Relaxed structures: Mg2RuIn

In Mg2RuIn, every In atom was replaced by Zn, Ga or Cd. Each began in the structure of Mg2RuIn, and the atoms and the lattice relaxed within its symmetry.

Mg2RuIn (Imm2), relaxed in PBEsol (our DFT code):
{"group": "Imm2", "cell": {"a": 3.561, "b": 4.378, "c": 8.866}, "sites": [["In", "2b", 0, 0.5, 0.2392], ["Mg", "2a", 0, 0, 0.9995], ["Mg", "2b", 0, 0.5, 0.7635], ["Ru", "2a", 0, 0, 0.4989]]}

Mg2RuIn (Imm2), relaxed in r2SCAN-L (VASP):
{"group": "Imm2", "cell": {"a": 3.563, "b": 4.402, "c": 8.953}, "sites": [["In", "2b", 0, 0.5, 0.2394], ["Mg", "2a", 0, 0, 0.0002], ["Mg", "2b", 0, 0.5, 0.764], ["Ru", "2a", 0, 0, 0.4975]]}

Mg2RuZn (Imm2), relaxed in PBEsol (our DFT code):
{"group": "Imm2", "cell": {"a": 3.42, "b": 4.206, "c": 8.647}, "sites": [["Mg", "2a", 0, 0, 0.9918], ["Mg", "2b", 0, 0.5, 0.7607], ["Ru", "2a", 0, 0, 0.5121], ["Zn", "2b", 0, 0.5, 0.2365]]}

Mg2RuGa (Imm2), relaxed in PBEsol (our DFT code):
{"group": "Imm2", "cell": {"a": 3.358, "b": 4.329, "c": 8.717}, "sites": [["Ga", "2b", 0, 0.5, 0.231], ["Mg", "2a", 0, 0, 0.9913], ["Mg", "2b", 0, 0.5, 0.7636], ["Ru", "2a", 0, 0, 0.5152]]}

Mg2RuCd (Imm2), relaxed in PBEsol (our DFT code):
{"group": "Imm2", "cell": {"a": 3.596, "b": 4.241, "c": 8.882}, "sites": [["Cd", "2b", 0, 0.5, 0.2432], ["Mg", "2a", 0, 0, 0.9988], ["Mg", "2b", 0, 0.5, 0.761], ["Ru", "2a", 0, 0, 0.4982]]}

Mg2RuCd (Imm2), relaxed in r2SCAN-L (VASP):
{"group": "Imm2", "cell": {"a": 3.619, "b": 4.256, "c": 8.969}, "sites": [["Cd", "2b", 0, 0.5, 0.2436], ["Mg", "2a", 0, 0, 0.9997], ["Mg", "2b", 0, 0.5, 0.7612], ["Ru", "2a", 0, 0, 0.4966]]}

Mg2RuCd (Imm2), held on the lattice of Mg2RuIn, relaxed in r2SCAN (our DFT code):
{"group": "Imm2", "cell": {"a": 3.537, "b": 4.42, "c": 8.961}, "sites": [["Cd", "2b", 0, 0.5, 0.2405], ["Mg", "2a", 0, 0, 0.9983], ["Mg", "2b", 0, 0.5, 0.765], ["Ru", "2a", 0, 0, 0.4972]]}

Mg2RuCd (Imm2), held on the lattice of Mg2RuIn, relaxed in PBEsol (our DFT code):
{"group": "Imm2", "cell": {"a": 3.561, "b": 4.378, "c": 8.866}, "sites": [["Cd", "2b", 0, 0.5, 0.2416], ["Mg", "2a", 0, 0, 0.9982], ["Mg", "2b", 0, 0.5, 0.7634], ["Ru", "2a", 0, 0, 0.498]]}
